Relaxed structures: Ni3Sn

In Ni3Sn, one Sn atom in 6 was replaced by Cd or Pb. All runs used one cell of 24 atoms, in which the atoms and the lattice relaxed.

Cd substituting for Sn in Ni3Sn (P63/mmc), 1 in 6, relaxed in PBEsol (VASP):
{"group": "R32", "cell": {"a": 9.072, "c": 12.542}, "sites": [["Cd", "3a", 0, 0, 0], ["Ni", "9d", 0, 0.5069, 0], ["Ni", "9e", 0, 0.8273, 0.5], ["Ni", "18f", 0.001, 0.8248, 0.1675], ["Ni", "18f", 0.0012, 0.509, 0.3328], ["Sn", "6c", 0, 0, 0.3327], ["Sn", "9e", 0, 0.3353, 0.5]]}
